Relaxed structures: Hf2ZrC2N

One point defect at a time was put into strained Hf2ZrC2N: Zr vacancy; Zr-on-Hf antisite (next to 3 C and 3 N); C interstitial. The perfect cell has 24 atoms. Its lattice was held, and the atoms relaxed.

A neutral Zr vacancy in Hf2ZrC2N (P3m1), under +2.4% of biaxial strain in the (0001) plane, 24-atom cell, relaxed in PBE (VASP):
{"group": "P3m1", "cell": {"a": 6.713, "c": 7.929}, "sites": [["C", "1b", "1/3", "2/3", 0.1714], ["C", "1c", "2/3", "1/3", 0.8314], ["C", "3d", 0.1605, 0.321, 0.8372], ["C", "3d", 0.3302, 0.1651, 0.1702], ["Hf", "1a", 0, 0, 0.0076], ["Hf", "1c", "2/3", "1/3", 0.3291], ["Hf", "3d", 0.0055, 0.5027, 0.9955], ["Hf", "3d", 0.1708, 0.3415, 0.3393], ["N", "1a", 0, 0, 0.5011], ["N", "3d", 0.5082, 0.0165, 0.4836], ["Zr", "3d", 0.3308, 0.1654, 0.6703]]}

A neutral Zr-on-Hf antisite (next to 3 C and 3 N) in Hf2ZrC2N (P3m1), under +2.4% of biaxial strain in the (0001) plane, 24-atom cell, relaxed in PBE (VASP):
{"group": "P3m1", "cell": {"a": 6.713, "c": 7.929}, "sites": [["C", "1a", 0, 0, 0.8316], ["C", "1c", "2/3", "1/3", 0.1719], ["C", "3d", 0.0003, 0.5001, 0.8318], ["C", "3d", 0.1675, 0.335, 0.1711], ["Hf", "1b", "1/3", "2/3", 0.0005], ["Hf", "3d", 0.3334, 0.1667, 0.0004], ["Hf", "3d", 0.5002, 0.0005, 0.3291], ["N", "1b", "1/3", "2/3", 0.4961], ["N", "3d", 0.3373, 0.1687, 0.4972], ["Zr", "1a", 0, 0, 0.3287], ["Zr", "1c", "2/3", "1/3", 0.6704], ["Zr", "3d", 0.1668, 0.3336, 0.6707]]}

A neutral C interstitial in Hf2ZrC2N (P3m1), under +2.4% of biaxial strain in the (0001) plane, 24-atom cell, relaxed in PBE (VASP):
25
Lattice="-3.3563 5.8133 0 -3.3563 -5.8133 0 0 0 7.9292" pbc="T T T"
Hf -3.358 -0.022 0.008
Hf -1.678 2.886 0.017
Hf -3.354 5.791 0.008
Hf -5.034 2.642 0.109
C -3.369 -1.979 1.397
C -5.034 0.872 1.409
C -1.678 0.942 1.356
C -3.344 3.834 1.397
Hf -3.343 -3.897 2.601
Hf -5.034 -0.994 2.614
Hf -1.678 -0.986 2.615
Hf -3.369 1.916 2.601
N -1.678 -2.891 3.941
N -5.034 -2.776 3.911
N -6.687 0.033 3.89
N -3.382 0.033 3.89
Zr -1.678 1.254 5.161
Zr -3.358 -1.901 5.32
Zr -5.034 0.989 5.292
Zr -3.355 3.912 5.32
C -1.678 -0.451 6.226
C -3.356 -3.875 6.594
C -5.034 -0.968 6.599
C -3.356 1.938 6.594
C -1.678 -1.457 7.016
